Crystal record: Na5Mn4FeO10 (R-3m)

The starting structure is that of Li5FeNi4O10 (R-3m), with Ni replaced by Mn, and Li replaced by Na.

Method
VASP relaxed the atoms and the lattice in PBE+U, with PBE PAW potentials (O, Na_pv, Mn_pv, Fe_pv), a 520 eV cutoff, Gaussian smearing of 0.05 eV, U = 3.9 eV on Mn d, U = 5.3 eV on Fe d and 8×8×8 k-points along the computed cell's own vectors. r2SCAN was run once at that geometry, with no U, from the same starting spins. The spins are collinear and spin–orbit coupling is left out, so no moment has an orbital part. An atom's moment is the part within a sphere round it, so the atoms' moments needn't add up to the cell's. In a test, such moments on V to Ni lay typically 0.2 to 0.4 μB from measured ordered moments. In a test, a search of spin orders like the one below ended with antiparallel spins for three in four known antiferromagnets, and with parallel ones for seven in eight ferromagnets.

Computing times, on virtual CPUs of a shared Intel Xeon server
Method | k-points | Work | Runs | Total CPU time
PBE+U (VASP) | 8×8×8 | 1 cell of 20 atoms, relaxed | 6 | 35 h
r2SCAN (VASP) | 8×8×8 | 1 cell of 20 atoms, fixed geometry | 1 | 4.5 h
A total includes any relaxation, mostly from another method's geometry, and further runs for band edges, spin states, other properties or references, whose cells and meshes can differ.

A machine-learned potential finds that the relaxed structure, once disturbed, distorts and gains about 55 meV per atom or more. In a metal, r2SCAN tends to overstate moments. The PBE+U formation energy is against the pure elements, each relaxed by the same method but with no U on Mn or Fe. It includes the fitted corrections of Wang et al. (2021) that the Materials Project uses: −0.687 eV for each O, −1.668 eV for each Mn and −2.256 eV for each Fe. In a test on known compounds, such values lay typically 0.05 eV per atom from measured enthalpies, and over 0.18 in one case of ten. It doesn't show whether the crystal is stable against other compounds.

Results
Net spin moment of the 20-atom cell: PBE+U gives 21.00 μB, r2SCAN gives 20.99 μB
Formation energy: PBE+U gives −1.912 eV/atom
Volume: PBE+U gives 11.21 Å³ per atom

In PBE+U the state given has parallel spins, and no gap or one of under 0.1 eV. Its spins started with sizes of 5 μB on Mn and 5 μB on Fe. The crystal was first relaxed from a start with parallel spins, and two other patterns of signs were then tried at that geometry. The first state is the one given. The nearest other had antiparallel spins that don't cancel, with a net moment of 11.00 μB for this cell, and lay within 1 meV per atom of Fe or Mn of it, above or below. So small a difference leaves the true order open. The relaxation kept the symmetry of the atoms and their starting spins. Any distortions of under 0.02 Å were then averaged out.

Structure
The crystal is trigonal, R-3m (No. 166, hexagonal axes), with a = 3.097 Å, c = 80.986 Å. These and the sites are of the conventional cell, and the computed one has 20 atoms.

Element | Site | Position | Spin moment in PBE+U (μB) | Spin moment in r2SCAN (μB)
O | 6c | 0, 0, 0.3535 | −0.10 | −0.01
O | 6c | 0, 0, 0.4465 | −0.10 | −0.01
O | 6c | 0, 0, 0.1533 | 0.27 | 0.34
O | 6c | 0, 0, 0.2466 | −0.10 | −0.01
O | 6c | 0, 0, 0.0465 | −0.10 | −0.01
Na | 6c | 0, 0, 0.2000 | 0.01 | 0.00
Na | 6c | 0, 0, 0.4000 | 0.01 | 0.01
Na | 3a | 0, 0, 0 | 0.01 | 0.01
Mn | 6c | 0, 0, 0.1000 | 4.08 | 3.87
Mn | 6c | 0, 0, 0.3000 | 4.08 | 3.87
Fe | 3b | 0, 0, 1/2 | 4.30 | 4.13